Relaxed structures: Cd5SeTe4

In Cd5SeTe4, every Cd atom was replaced by Mn or Zn. Each began in the structure of Cd5SeTe4, and the atoms and the lattice relaxed within its symmetry.

Cd5SeTe4 (I-4m2), relaxed in HSE06:
{"group": "I-4m2", "cell": {"a": 4.586, "c": 32.329}, "sites": [["Cd", "2a", 0, 0, 0], ["Cd", "4e", 0, 0, 0.2057], ["Cd", "4e", 0, 0, 0.3969], ["Se", "2d", 0, 0.5, 0.75], ["Te", "4f", 0, 0.5, 0.1544], ["Te", "4f", 0, 0.5, 0.5515]]}

Cd5SeTe4 (I-4m2), relaxed in PBEsol:
{"group": "I-4m2", "cell": {"a": 4.538, "c": 31.933}, "sites": [["Cd", "2a", 0, 0, 0], ["Cd", "4e", 0, 0, 0.2058], ["Cd", "4e", 0, 0, 0.3969], ["Se", "2d", 0, 0.5, 0.75], ["Te", "4f", 0, 0.5, 0.1545], ["Te", "4f", 0, 0.5, 0.5515]]}

Cd5SeTe4 (I-4m2), relaxed in CAM-B3LYP:
{"group": "I-4m2", "cell": {"a": 4.585, "c": 32.398}, "sites": [["Cd", "2a", 0, 0, 0], ["Cd", "4e", 0, 0, 0.2054], ["Cd", "4e", 0, 0, 0.397], ["Se", "2d", 0, 0.5, 0.75], ["Te", "4f", 0, 0.5, 0.1543], ["Te", "4f", 0, 0.5, 0.5515]]}

Mn5SeTe4 (I-4m2), spin-polarized, not the ground state, relaxed in PBEsol:
{"group": "I-4m2", "cell": {"a": 4.342, "c": 30.681}, "sites": [["Mn", "2a", 0, 0, 0], ["Mn", "4e", 0, 0, 0.2079], ["Mn", "4e", 0, 0, 0.3963], ["Se", "2d", 0, 0.5, 0.75], ["Te", "4f", 0, 0.5, 0.1554], ["Te", "4f", 0, 0.5, 0.5518]]}

Mn5SeTe4 (I-4m2), spin-polarized, not the ground state, relaxed in r2SCAN:
{"group": "I-4m2", "cell": {"a": 4.453, "c": 31.307}, "sites": [["Mn", "2a", 0, 0, 0], ["Mn", "4e", 0, 0, 0.2073], ["Mn", "4e", 0, 0, 0.3963], ["Se", "2d", 0, 0.5, 0.75], ["Te", "4f", 0, 0.5, 0.1555], ["Te", "4f", 0, 0.5, 0.5519]]}

Zn5SeTe4 (I-4m2), relaxed in HSE06:
{"group": "I-4m2", "cell": {"a": 4.288, "c": 30.223}, "sites": [["Se", "2d", 0, 0.5, 0.75], ["Te", "4f", 0, 0.5, 0.1545], ["Te", "4f", 0, 0.5, 0.5515], ["Zn", "2a", 0, 0, 0], ["Zn", "4e", 0, 0, 0.2058], ["Zn", "4e", 0, 0, 0.3969]]}

Zn5SeTe4 (I-4m2), relaxed in PBEsol:
{"group": "I-4m2", "cell": {"a": 4.235, "c": 29.818}, "sites": [["Se", "2d", 0, 0.5, 0.75], ["Te", "4f", 0, 0.5, 0.1545], ["Te", "4f", 0, 0.5, 0.5515], ["Zn", "2a", 0, 0, 0], ["Zn", "4e", 0, 0, 0.2059], ["Zn", "4e", 0, 0, 0.3969]]}

Zn5SeTe4 (I-4m2), relaxed in CAM-B3LYP:
{"group": "I-4m2", "cell": {"a": 4.286, "c": 30.289}, "sites": [["Se", "2d", 0, 0.5, 0.75], ["Te", "4f", 0, 0.5, 0.1544], ["Te", "4f", 0, 0.5, 0.5515], ["Zn", "2a", 0, 0, 0], ["Zn", "4e", 0, 0, 0.2055], ["Zn", "4e", 0, 0, 0.397]]}

Mn5SeTe4 (I-4m2), held on the lattice of Cd5SeTe4, spin-polarized, relaxed in HSE06:
{"group": "I-4m2", "cell": {"a": 4.586, "c": 32.329}, "sites": [["Mn", "2a", 0, 0, 0], ["Mn", "4e", 0, 0, 0.2067], ["Mn", "4e", 0, 0, 0.3965], ["Se", "2d", 0, 0.5, 0.75], ["Te", "4f", 0, 0.5, 0.1551], ["Te", "4f", 0, 0.5, 0.5517]]}

Mn5SeTe4 (I-4m2), held on the lattice of Cd5SeTe4, spin-polarized, relaxed in PBEsol:
{"group": "I-4m2", "cell": {"a": 4.54, "c": 31.905}, "sites": [["Mn", "2a", 0, 0, 0], ["Mn", "4e", 0, 0, 0.2071], ["Mn", "4e", 0, 0, 0.3964], ["Se", "2d", 0, 0.5, 0.75], ["Te", "4f", 0, 0.5, 0.1552], ["Te", "4f", 0, 0.5, 0.5518]]}

Mn5SeTe4 (I-4m2), held on the lattice of Cd5SeTe4, spin-polarized, relaxed in r2SCAN:
{"group": "I-4m2", "cell": {"a": 4.586, "c": 32.229}, "sites": [["Mn", "2a", 0, 0, 0], ["Mn", "4e", 0, 0, 0.2069], ["Mn", "4e", 0, 0, 0.3964], ["Se", "2d", 0, 0.5, 0.75], ["Te", "4f", 0, 0.5, 0.1553], ["Te", "4f", 0, 0.5, 0.5518]]}
